Computed properties of Ag5Cu3 (Amm2)

The starting structure is a calculated one from the Open Quantum Materials Database.

We optimised the atoms and lattice with plane-wave r2SCAN in VASP, keeping the symmetry. For comparison we relaxed it with PBEsol (VASP) and the machine-learned potential PET-OMAD-S.

Computing times, on virtual CPUs of a shared Intel Xeon server
Method | k-points | One run
r2SCAN (VASP) | 12×7×7 | not given
r2SCAN (GPAW) | 12×7×7 | 6.1 min on 8 CPUs
PBEsol (VASP) | 12×7×7 | not given
r2SCAN-L (VASP) | 12×7×7 | not given
PET-OMAD-S | n/a | under 1 s on 1 CPU
One run is the wall time to compute the 8-atom cell from scratch, at fixed geometry with those k-points, plus any analysis of its bands, orbitals and charges, which differs between methods.

The density of states is a broadened average over interpolated bands, and can be 20% or more from the value at the Fermi level itself. The k-mesh alone can make changes of about 3% in the density of states, so its trend here is hardly resolved.

The crystal is orthorhombic (Amm2). Its primitive cell in fractional coordinates:
a, b, c = 2.866, 7.879, 7.879 Å; α, β, γ = 42.98°, 90°, 90°
Cu 0 0.0006 0.0006
Cu 0.5 0.1099 0.6707
Cu 0.5 0.6707 0.1099
Ag 0 0.7634 0.7634
Ag 0 0.4936 0.4936
Ag 0 0.2774 0.2774
Ag 0.5 0.3694 0.8869
Ag 0.5 0.8869 0.3694

Method | Formation energy (eV/atom) | Volume per atom (Å³) | Bulk modulus (GPa) | Density of states at E_F (states/eV per atom)
r2SCAN | 0.072 | 15.16 | n/a | 0.26
PBEsol | 0.060 | 14.70 | n/a | 0.26
PET-OMAD-S | 0.064 | 14.69 | 125 | n/a

It has no band gap in r2SCAN, and the states at the Fermi level are mainly Ag p, Cu d and Ag d.

At 0 K, PET-OMAD-S finds no imaginary vibration in a supercell of 32 atoms. In r2SCAN it is unstable against its elements.